Relaxed structures: CuGaSTe

One point defect at a time was put into CuGaSTe: Te-on-S antisite; Cu-on-Ga antisite; S interstitial. The perfect cell has 28 atoms. Its lattice was held, and the atoms relaxed.

CuGaSTe (R3m), relaxed in PBEsol (GPAW):
{"group": "R3m", "cell": {"a": 3.975, "c": 19.652}, "sites": [["Cu", "3a", 0, 0, 0.4822], ["Ga", "3a", 0, 0, 0.0177], ["S", "3a", 0, 0, 0.1317], ["Te", "3a", 0, 0, 0.6183]]}

A neutral Te-on-S antisite in CuGaSTe (R3m), 28-atom cell, relaxed in PBEsol (GPAW):
{"group": "R3", "cell": {"a": 10.517, "c": 19.652}, "sites": [["Cu", "3a", 0, 0, 0.9108], ["Cu", "9b", 0.0534, 0.2637, 0.5804], ["Cu", "9b", 0.1387, 0.7095, 0.9103], ["Ga", "3a", 0, 0, 0.4371], ["Ga", "9b", 0.0485, 0.2374, 0.1142], ["Ga", "9b", 0.1434, 0.7156, 0.4454], ["S", "9b", 0.0421, 0.2311, 0.228], ["S", "9b", 0.143, 0.709, 0.5592], ["Te", "3a", 0, 0, 0.0472], ["Te", "3a", 0, 0, 0.5644], ["Te", "9b", 0.049, 0.2418, 0.7146], ["Te", "9b", 0.1391, 0.7161, 0.0446]]}

A neutral Cu-on-Ga antisite in CuGaSTe (R3m), 28-atom cell, relaxed in PBEsol (GPAW):
{"group": "R3", "cell": {"a": 10.517, "c": 19.652}, "sites": [["Cu", "3a", 0, 0, 0.4489], ["Cu", "3a", 0, 0, 0.9107], ["Cu", "9b", 0.0467, 0.2344, 0.5757], ["Cu", "9b", 0.142, 0.715, 0.9138], ["Ga", "9b", 0.0537, 0.2428, 0.1114], ["Ga", "9b", 0.1387, 0.7156, 0.444], ["S", "3a", 0, 0, 0.5601], ["S", "9b", 0.0484, 0.2386, 0.2266], ["S", "9b", 0.1433, 0.7153, 0.5591], ["Te", "3a", 0, 0, 0.0482], ["Te", "9b", 0.0484, 0.239, 0.7145], ["Te", "9b", 0.1515, 0.7123, 0.0489]]}

A neutral S interstitial in CuGaSTe (R3m), 28-atom cell, relaxed in PBEsol (GPAW):
29
Lattice="-1.9875 5.7375 -6.5505 -5.9626 1.1475 6.5505 3.975 4.59 6.5505" pbc="T T T"
S -0.925 2.934 -2.775
S -0.036 6.893 -2.623
Ga -0.065 6.906 -0.38
Ga -4.04 6.965 -0.428
Ga -2.251 3.538 -0.032
Te -0.078 2.359 0.852
Te -5.953 5.822 0.923
Te -0.069 9.201 0.947
Te -2.056 5.906 1.003
Cu 0.024 2.323 3.491
Cu 2.221 5.31 3.482
Cu -5.575 5.883 3.529
Cu -4.016 9.052 3.579
Cu -0.331 9.439 3.557
Cu -3.983 2.37 3.724
Cu -1.732 5.777 3.653
S -1.968 1.29 3.886
S -3.699 4.631 3.905
S 0.152 4.549 3.954
S -2.059 8.007 4.007
S 1.084 7.902 4.374
Ga -4.032 4.646 6.116
Ga -0.047 4.659 6.196
Ga -2.066 8.084 6.253
Te -2.059 3.492 7.459
Te -4.064 6.889 7.465
Te -0.223 6.847 7.676
S -1.779 5.525 10.574
Ga -2.049 5.747 12.778
